Monoclinic FeB2O4 from first principles

The starting structure is Materials Project mp-1104448.

Method
VASP relaxed the atoms and the lattice in PBE+U, with PBE PAW potentials (B, O, Fe_pv), a 520 eV cutoff, Gaussian smearing of 0.05 eV, U = 5.3 eV on Fe d and 5×4×3 k-points along the computed cell's own vectors. r2SCAN was run once at that geometry, with no U, from the same starting spins. The spins are collinear and spin–orbit coupling is left out, so no moment has an orbital part. An atom's moment is the part within a sphere round it, so the atoms' moments needn't add up to the cell's. In a test, such moments on V to Ni lay typically 0.2 to 0.4 μB from measured ordered moments. In a test, a search of spin orders like the one below ended with antiparallel spins for three in four known antiferromagnets, and with parallel ones for seven in eight ferromagnets.

Computing times, on virtual CPUs of a shared Intel Xeon server
Method | k-points | Work | Runs | Total CPU time
PBE+U (VASP) | 5×4×3 | 1 cell of 28 atoms, relaxed | 8 | 1.8 h
r2SCAN (VASP) | 5×4×3 | 1 cell of 28 atoms, fixed geometry | 1 | 50 min
A total includes any relaxation, mostly from another method's geometry, and further runs for band edges, spin states, other properties or references, whose cells and meshes can differ.

The PBE+U formation energy is against the pure elements, each relaxed by the same method but with no U on Fe. It includes the fitted corrections of Wang et al. (2021) that the Materials Project uses: −0.687 eV for each O and −2.256 eV for each Fe. In a test on known compounds, such values lay typically 0.05 eV per atom from measured enthalpies, and over 0.18 in one case of ten. It doesn't show whether the crystal is stable against other compounds.

Structure
The crystal is monoclinic (C2/c). Its 28-atom cell in fractional coordinates:
a, b, c = 4.48, 5.706, 9.269 Å; α, β, γ = 90°, 81.67°, 90°
B 0.8101 0.1077 0.3107
B 0.6899 0.1077 0.6893
B 0.1899 0.8923 0.6893
B 0.3101 0.8923 0.3107
B 0.3101 0.6077 0.8107
B 0.1899 0.6077 0.1893
B 0.6899 0.3923 0.1893
B 0.8101 0.3923 0.8107
O 0.8263 0.3459 0.6469
O 0.6737 0.3459 0.3531
O 0.1737 0.6541 0.3531
O 0.3263 0.6541 0.6469
O 0.1048 0.0842 0.3578
O 0.3952 0.0842 0.6422
O 0.8952 0.9158 0.6422
O 0.6048 0.9158 0.3578
O 0.3263 0.8459 0.1469
O 0.1737 0.8459 0.8531
O 0.6737 0.1541 0.8531
O 0.8263 0.1541 0.1469
O 0.6048 0.5842 0.8578
O 0.8952 0.5842 0.1422
O 0.3952 0.4158 0.1422
O 0.1048 0.4158 0.8578
Fe 0.25 0.3368 0.5
Fe 0.75 0.6632 0.5
Fe 0.75 0.8368 0
Fe 0.25 0.1632 0

Spin moments in μB, in the same order of atoms:
PBE+U: 0.00 0.00 0.00 0.00 0.00 0.00 0.00 0.00 0.03 0.03 0.03 0.03 0.02 0.02 0.02 0.02 −0.03 −0.03 −0.03 −0.03 −0.02 −0.02 −0.02 −0.02 3.76 3.76 −3.76 −3.76
r2SCAN: 0.00 0.00 0.00 0.00 0.00 0.00 0.00 0.00 0.06 0.06 0.06 0.06 0.04 0.04 0.04 0.04 −0.06 −0.06 −0.06 −0.06 −0.04 −0.04 −0.04 −0.04 3.69 3.69 −3.69 −3.69

Results
Net spin moment of the 28-atom cell: PBE+U gives 0.00 μB, r2SCAN gives 0.00 μB
Formation energy: PBE+U gives −2.456 eV/atom
Volume: PBE+U gives 8.37 Å³ per atom

In PBE+U the state given has antiparallel spins that cancel, and a gap at the computed k-points. Its spins started with sizes of 5 μB on Fe. The cell was doubled to hold this order. The crystal was first relaxed from a start with parallel spins, and two other patterns of signs were then tried at that geometry. The lower lay 3 meV per atom of Fe below the first state, so it was relaxed in its turn and is the one given. The first had parallel spins, with a net moment of 16.00 μB for this cell. So small a difference leaves the true order open. The relaxation kept the symmetry of the atoms and their starting spins. Any distortions of under 0.02 Å were then averaged out.